Crystal record: TaNb4N5 (Cm)

The starting structure is that of NbN (P-6m2), with 1/5 of the Nb replaced by Ta in one ordered arrangement.

Method
We optimised the atoms and lattice with plane-wave r2SCAN in VASP, keeping the symmetry. For comparison we relaxed it with the machine-learned potential PET-MAD-S 1.6.

Computing times, on virtual CPUs of a shared server
Method | k-points | One run
r2SCAN (VASP) | 12×12×4 | not given
r2SCAN (GPAW) | 12×12×4 | 10 min on 8 CPUs
rSCAN (Quantum ESPRESSO) | 12×12×4 | not given
PET-MAD-S 1.6 | n/a | under 1 s on 1 CPU
One run is the wall time to compute the 10-atom cell from scratch, at fixed geometry with those k-points, plus any analysis of its bands, orbitals and charges, which differs between methods.

The density of states is a broadened average over interpolated bands, and can be 20% or more from the value at the Fermi level itself.

Properties
Formation energy (eV/atom): r2SCAN gives −1.376, PET-MAD-S 1.6 gives −1.369
Volume per atom (Å³): r2SCAN gives 10.85, PET-MAD-S 1.6 gives 10.90
Bulk modulus (GPa): PET-MAD-S 1.6 gives 265
Density of states at E_F (states/eV per atom): r2SCAN gives 0.07

It has no band gap in r2SCAN, and the states at the Fermi level are mainly Nb d.

Stability
At 0 K, PET-MAD-S 1.6 finds no imaginary vibration in a supercell of 40 atoms.

Structure
The crystal is monoclinic (Cm). Its primitive cell in fractional coordinates:
a, b, c = 4.122, 4.122, 10.037 Å; α, β, γ = 106.6°, 106.6°, 41.93°
N 0.2012 0.2012 0.1344
N 0.9995 0.9995 0.3338
N 0.7993 0.7993 0.5317
N 0.5999 0.5999 0.7335
N 0.4002 0.4002 0.9333
Nb 0.5003 0.5003 0.1664
Nb 0.1001 0.1001 0.5672
Nb 0.9 0.9 0.7667
Nb 0.7002 0.7002 0.9668
Ta 0.2993 0.2993 0.3662